Relaxed structures: VBrCl

A uniaxial stress strained VBrCl along [100]. Positive strain is tensile. Indices refer to the conventional cell of the ordered crystal (Cm). On the hexagonal axes of the simpler crystal in which Cl and Br aren't told apart, [100] is of the type <10-10>. The atoms and the rest of the lattice relaxed, so that the only stress is the imposed one.

VBrCl (Cm), -1% uniaxial strain along [100], spin-polarized, relaxed in PBE+D3(BJ):
{"group": "Cm", "cell": {"a": 5.986, "b": 3.681, "c": 6.028, "beta": 92.21}, "sites": [["Br", "2a", 0.3338, 0, 0.2486], ["Cl", "2a", 0.0003, 0, 0.762], ["V", "2a", 0.166, 0.5, 0.9894]]}

VBrCl (Cm), -0.5% uniaxial strain along [100], spin-polarized, relaxed in PBE+D3(BJ):
{"group": "Cm", "cell": {"a": 6.016, "b": 3.678, "c": 6.018, "beta": 92.0}, "sites": [["Br", "2a", 0.3336, 0, 0.2484], ["Cl", "2a", 0.0004, 0, 0.7622], ["V", "2a", 0.166, 0.5, 0.9894]]}

VBrCl (Cm), +0.5% uniaxial strain along [100], spin-polarized, relaxed in PBE+D3(BJ):
{"group": "Cm", "cell": {"a": 6.077, "b": 3.673, "c": 6.0, "beta": 91.63}, "sites": [["Br", "2a", 0.3333, 0, 0.248], ["Cl", "2a", 0.0006, 0, 0.7627], ["V", "2a", 0.166, 0.5, 0.9893]]}

VBrCl (Cm), +1% uniaxial strain along [100], spin-polarized, relaxed in PBE+D3(BJ):
{"group": "Cm", "cell": {"a": 6.107, "b": 3.67, "c": 5.99, "beta": 91.45}, "sites": [["Br", "2a", 0.3332, 0, 0.2479], ["Cl", "2a", 0.0007, 0, 0.7629], ["V", "2a", 0.166, 0.5, 0.9892]]}

VBrCl (Cm), +1% uniaxial strain along [100], other dimensions held, spin-polarized, relaxed in PBE+D3(BJ):
{"group": "Cm", "cell": {"a": 6.107, "b": 3.676, "c": 6.009, "beta": 91.81}, "sites": [["Br", "2a", 0.3345, 0, 0.2471], ["Cl", "2a", 0.4995, 0.5, 0.7636], ["V", "2a", 0.166, 0.5, 0.9893]]}
